Relaxed structures: Ag3Cu2NiSn2

Biaxial strain was applied to Ag3Cu2NiSn2 in the (001) plane. Positive strain is tensile. Indices refer to the conventional cell of the ordered crystal (Pmm2). The atoms and the rest of the lattice relaxed, so that the only stress is the imposed one.

Ag3Cu2NiSn2 (Pmm2), relaxed in r2SCAN (VASP):
{"group": "Pmm2", "cell": {"a": 4.502, "b": 5.708, "c": 5.061}, "sites": [["Ag", "1b", 0, 0.5, 0.3154], ["Ag", "2h", 0.5, 0.2395, 0.145], ["Cu", "2g", 0, 0.2328, 0.8403], ["Ni", "1c", 0.5, 0, 0.6582], ["Sn", "1a", 0, 0, 0.3791], ["Sn", "1d", 0.5, 0.5, 0.6766]]}

Ag3Cu2NiSn2 (Pmm2), -0.75% biaxial strain in the (001) plane, relaxed in r2SCAN (VASP) (doubtful):
{"group": "Pmm2", "cell": {"a": 4.468, "b": 5.665, "c": 5.114}, "sites": [["Ag", "1b", 0, 0.5, 0.3153], ["Ag", "2h", 0.5, 0.2398, 0.1432], ["Cu", "2g", 0, 0.2337, 0.8402], ["Ni", "1c", 0.5, 0, 0.6595], ["Sn", "1a", 0, 0, 0.3822], ["Sn", "1d", 0.5, 0.5, 0.6762]]}

Ag3Cu2NiSn2 (Pmm2), -0.75% biaxial strain in the (001) plane, relaxed in PBEsol (VASP):
{"group": "Pmm2", "cell": {"a": 4.439, "b": 5.611, "c": 5.058}, "sites": [["Ag", "1b", 0, 0.5, 0.3166], ["Ag", "2h", 0.5, 0.2404, 0.144], ["Cu", "2g", 0, 0.2363, 0.8405], ["Ni", "1c", 0.5, 0, 0.6614], ["Sn", "1a", 0, 0, 0.3798], ["Sn", "1d", 0.5, 0.5, 0.6731]]}

Ag3Cu2NiSn2 (Pmm2), -0.75% biaxial strain in the (001) plane, relaxed in LDA (CP2K):
{"group": "Pmm2", "cell": {"a": 4.406, "b": 5.595, "c": 4.994}, "sites": [["Ag", "1b", 0, 0.5, 0.3171], ["Ag", "2h", 0.5, 0.2396, 0.1434], ["Cu", "2g", 0, 0.2345, 0.8403], ["Ni", "1c", 0.5, 0, 0.6631], ["Sn", "1a", 0, 0, 0.379], ["Sn", "1d", 0.5, 0.5, 0.6734]]}

Ag3Cu2NiSn2 (Pmm2), -1.5% biaxial strain in the (001) plane, relaxed in r2SCAN (VASP) (doubtful):
{"group": "Pmm2", "cell": {"a": 4.434, "b": 5.622, "c": 5.176}, "sites": [["Ag", "1b", 0, 0.5, 0.3149], ["Ag", "2h", 0.5, 0.2402, 0.1413], ["Cu", "2g", 0, 0.2345, 0.8396], ["Ni", "1c", 0.5, 0, 0.662], ["Sn", "1a", 0, 0, 0.3856], ["Sn", "1d", 0.5, 0.5, 0.6756]]}

Ag3Cu2NiSn2 (Pmm2), -1.5% biaxial strain in the (001) plane, relaxed in PBEsol (VASP):
{"group": "Pmm2", "cell": {"a": 4.406, "b": 5.569, "c": 5.116}, "sites": [["Ag", "1b", 0, 0.5, 0.3162], ["Ag", "2h", 0.5, 0.2408, 0.1422], ["Cu", "2g", 0, 0.2369, 0.8402], ["Ni", "1c", 0.5, 0, 0.6637], ["Sn", "1a", 0, 0, 0.3829], ["Sn", "1d", 0.5, 0.5, 0.6724]]}

Ag3Cu2NiSn2 (Pmm2), -1.5% biaxial strain in the (001) plane, relaxed in LDA (CP2K):
{"group": "Pmm2", "cell": {"a": 4.373, "b": 5.553, "c": 5.052}, "sites": [["Ag", "1b", 0, 0.5, 0.3168], ["Ag", "2h", 0.5, 0.2401, 0.1415], ["Cu", "2g", 0, 0.2354, 0.8398], ["Ni", "1c", 0.5, 0, 0.6656], ["Sn", "1a", 0, 0, 0.3822], ["Sn", "1d", 0.5, 0.5, 0.6727]]}

Ag3Cu2NiSn2 (Pmm2), -2.25% biaxial strain in the (001) plane, relaxed in r2SCAN (VASP) (doubtful):
{"group": "Pmm2", "cell": {"a": 4.401, "b": 5.58, "c": 5.244}, "sites": [["Ag", "1b", 0, 0.5, 0.315], ["Ag", "2h", 0.5, 0.2406, 0.1394], ["Cu", "2g", 0, 0.2353, 0.8383], ["Ni", "1c", 0.5, 0, 0.6656], ["Sn", "1a", 0, 0, 0.3889], ["Sn", "1d", 0.5, 0.5, 0.6751]]}

Ag3Cu2NiSn2 (Pmm2), -2.25% biaxial strain in the (001) plane, relaxed in PBEsol (VASP):
{"group": "Pmm2", "cell": {"a": 4.372, "b": 5.527, "c": 5.178}, "sites": [["Ag", "1b", 0, 0.5, 0.3158], ["Ag", "2h", 0.5, 0.2413, 0.1403], ["Cu", "2g", 0, 0.2374, 0.8397], ["Ni", "1c", 0.5, 0, 0.6667], ["Sn", "1a", 0, 0, 0.3861], ["Sn", "1d", 0.5, 0.5, 0.6715]]}

Ag3Cu2NiSn2 (Pmm2), -2.25% biaxial strain in the (001) plane, relaxed in LDA (CP2K):
{"group": "Pmm2", "cell": {"a": 4.339, "b": 5.511, "c": 5.115}, "sites": [["Ag", "1b", 0, 0.5, 0.3167], ["Ag", "2h", 0.5, 0.2406, 0.1394], ["Cu", "2g", 0, 0.2361, 0.8393], ["Ni", "1c", 0.5, 0, 0.6688], ["Sn", "1a", 0, 0, 0.3855], ["Sn", "1d", 0.5, 0.5, 0.6718]]}

Ag3Cu2NiSn2 (Pmm2), -2.25% biaxial strain in the (001) plane, other dimensions held, relaxed in r2SCAN (VASP) (doubtful):
{"group": "Pmm2", "cell": {"a": 4.401, "b": 5.58, "c": 5.061}, "sites": [["Ag", "1b", 0, 0.5, 0.3187], ["Ag", "2h", 0.5, 0.2404, 0.1434], ["Cu", "2g", 0, 0.2357, 0.8394], ["Ni", "1c", 0.5, 0, 0.6603], ["Sn", "1a", 0, 0, 0.3803], ["Sn", "1d", 0.5, 0.5, 0.6752]]}

Ag3Cu2NiSn2 (Pmm2), -2.25% biaxial strain in the (001) plane, other dimensions held, relaxed in PBEsol (VASP):
{"group": "Pmm2", "cell": {"a": 4.372, "b": 5.527, "c": 5.007}, "sites": [["Ag", "1b", 0, 0.5, 0.3196], ["Ag", "2h", 0.5, 0.241, 0.144], ["Cu", "2g", 0, 0.2378, 0.8399], ["Ni", "1c", 0.5, 0, 0.6618], ["Sn", "1a", 0, 0, 0.3783], ["Sn", "1d", 0.5, 0.5, 0.6725]]}

Ag3Cu2NiSn2 (Pmm2), -2.25% biaxial strain in the (001) plane, other dimensions held, relaxed in LDA (CP2K):
{"group": "Pmm2", "cell": {"a": 4.339, "b": 5.511, "c": 4.943}, "sites": [["Ag", "1b", 0, 0.5, 0.3207], ["Ag", "2h", 0.5, 0.2403, 0.1436], ["Cu", "2g", 0, 0.2366, 0.8394], ["Ni", "1c", 0.5, 0, 0.6629], ["Sn", "1a", 0, 0, 0.3774], ["Sn", "1d", 0.5, 0.5, 0.6732]]}
